Relaxed structures: HfZr3O8

The amount of Y in HfZr3O8 was varied, by putting it in place of one Zr atom (site 1 of 2) in cells of 48 and 24 atoms. In each cell the atoms and the lattice relaxed.

Y substituting for Zr (site 1 of 2) in HfZr3O8 (P-4m2), 8.33% Y, spin-polarized, relaxed in PBE (VASP):
{"group": "I-4m2", "cell": {"a": 7.263, "c": 21.071}, "sites": [["Hf", "2c", 0, 0.5, 0.25], ["Hf", "2d", 0, 0.5, 0.75], ["Hf", "4e", 0, 0, 0.2509], ["O", "8i", 0, 0.2298, 0.578], ["O", "8i", 0, 0.2464, 0.8236], ["O", "8i", 0, 0.2483, 0.0777], ["O", "8i", 0, 0.2488, 0.3262], ["O", "8i", 0, 0.2505, 0.2031], ["O", "8i", 0, 0.2521, 0.7016], ["O", "8i", 0, 0.2552, 0.4526], ["O", "8i", 0, 0.2676, 0.9457], ["Y", "2a", 0, 0, 0], ["Zr", "2b", 0, 0, 0.5], ["Zr", "4f", 0, 0.5, 0.5003], ["Zr", "16j", 0.248, 0.2503, 0.8744]]}

Y substituting for Zr (site 1 of 2) in HfZr3O8 (P-4m2), 16.7% Y, spin-polarized, relaxed in PBE (VASP):
{"group": "I-42m", "cell": {"a": 5.152, "c": 21.199}, "sites": [["Hf", "4e", 0, 0, 0.2454], ["O", "8i", 0.2306, 0.2306, 0.4466], ["O", "8i", 0.2355, 0.2355, 0.825], ["O", "8i", 0.2363, 0.2363, 0.0785], ["O", "8i", 0.2416, 0.2416, 0.7026], ["Y", "2a", 0, 0, 0], ["Zr", "2b", 0, 0, 0.5], ["Zr", "8h", 0, 0.5, 0.126]]}
